Computed properties of Sn2Sb2Te3S2 (Cm)

This crystal was built from Sn2Sb2Te5 (Cm; itself made from Ge2Sb2Te5 by substitution) by replacing 40% of the Te by S in an ordered pattern.

Method
The geometry is from r2SCAN (VASP, 450 eV cutoff) under symmetry constraints. Values from PBEsol (VASP) and the machine-learned potential SevenNet-0 follow a separate relaxation.

Computing times, on virtual CPUs of a shared Intel Xeon server
Method | k-points | One run
r2SCAN (VASP) | 5×5×4 | 5.6 min on 2 CPUs
PBEsol (VASP) | 5×5×4 | 3.6 min on 1 CPU
LAK (VASP) | 5×5×4 | 8.6 min on 1 CPU
HSE06 (VASP) | 3×3×2 | 5.5 min on 6 CPUs
SevenNet-0 | n/a | under 1 s on 1 CPU
One run is the wall time to compute the 9-atom cell from scratch, at fixed geometry with those k-points, plus any analysis of its bands, orbitals and charges, which differs between methods.

A machine-learned potential finds that this structure, once disturbed, distorts and gains at least 18 meV per atom. Spin-orbit coupling is left out of the properties listed below, though the crystal holds Sb and Te. The formation energy's elemental references include the S8 molecule.

Properties
Band gap (eV): r2SCAN gives 0.24, PBEsol gives 0.00
Formation energy (eV/atom): r2SCAN gives −0.181, PBEsol gives −0.187, SevenNet-0 gives −0.194
Volume per atom (Å³): r2SCAN gives 31.89, PBEsol gives 29.63, SevenNet-0 gives 33.44

Stability
At 0 K, SevenNet-0 finds it unstable, with imaginary vibration at the zone centre (down to 92i cm⁻¹).

Structure
data_Sn2Sb2Te3S2
_symmetry_space_group_name_H-M 'Cm'
_symmetry_Int_Tables_number 8
_cell_length_a 13.701
_cell_length_b 6.013
_cell_length_c 9.648
_cell_angle_alpha 90
_cell_angle_beta 133.77
_cell_angle_gamma 90
loop_
_atom_site_label
_atom_site_fract_x
_atom_site_fract_y
_atom_site_fract_z
Sn1 0.4991 0 0.9872
Sn2 0.2815 0 0.3788
Sb1 0.1272 0 0.8619
Sb2 0.9074 0 0.2254
S1 0.37 0 0.1689
Te1 0.1848 0 0.5796
S2 0.0314 0 0.0163
Te2 0.7991 0 0.3894
Te3 0.5995 0 0.7924